Orthorhombic LaTiSi2 from first principles

The starting structure is that of TiSi (Pnma), with half of the Ti replaced by La in one ordered arrangement.

How was it computed?
GPAW relaxed the cell in PBE, with GPAW's PBE PAW data sets, plane waves to 550 eV, Gaussian smearing of 0.1 eV. A copy was also relaxed with the machine-learned potential PET-MAD-S 1.6.

Computing times, on virtual CPUs of a shared server
Method | k-points | One run
PBE (GPAW) | 10×6×5 | 17 min on 8 CPUs
PET-MAD-S 1.6 | n/a | under 1 s on 1 CPU
One run is the wall time to compute the 8-atom cell from scratch, at fixed geometry with those k-points, plus any analysis of its bands, orbitals and charges, which differs between methods.

The density of states is a broadened average over interpolated bands, and can be 20% or more from the value at the Fermi level itself.

Where are the atoms?
The crystal is orthorhombic (Pmc21). Its primitive cell in POSCAR format:
LaTiSi2
1.0
3.7314 0 0
0 6.303 0
0 0 7.2302
Si Ti La
4 2 2
Direct
0 0.7077 0.5169
0.5 0.939 0.4602
0.5 0.061 0.9602
0 0.2923 0.0169
0 0.0786 0.6943
0 0.9214 0.1943
0.5 0.3942 0.3286
0.5 0.6058 0.8286

What does the calculation predict?
Method | Formation energy (eV/atom) | Volume per atom (Å³) | Bulk modulus (GPa) | Density of states at E_F (states/eV per atom)
PBE | −0.504 | 21.26 | n/a | 0.78
PET-MAD-S 1.6 | −0.536 | 21.27 | 75 | n/a

It has no band gap in PBE, and the states at the Fermi level are mainly Ti d.

What is known of its stability?
At 0 K, PET-MAD-S 1.6 finds no imaginary vibration in a supercell of 32 atoms.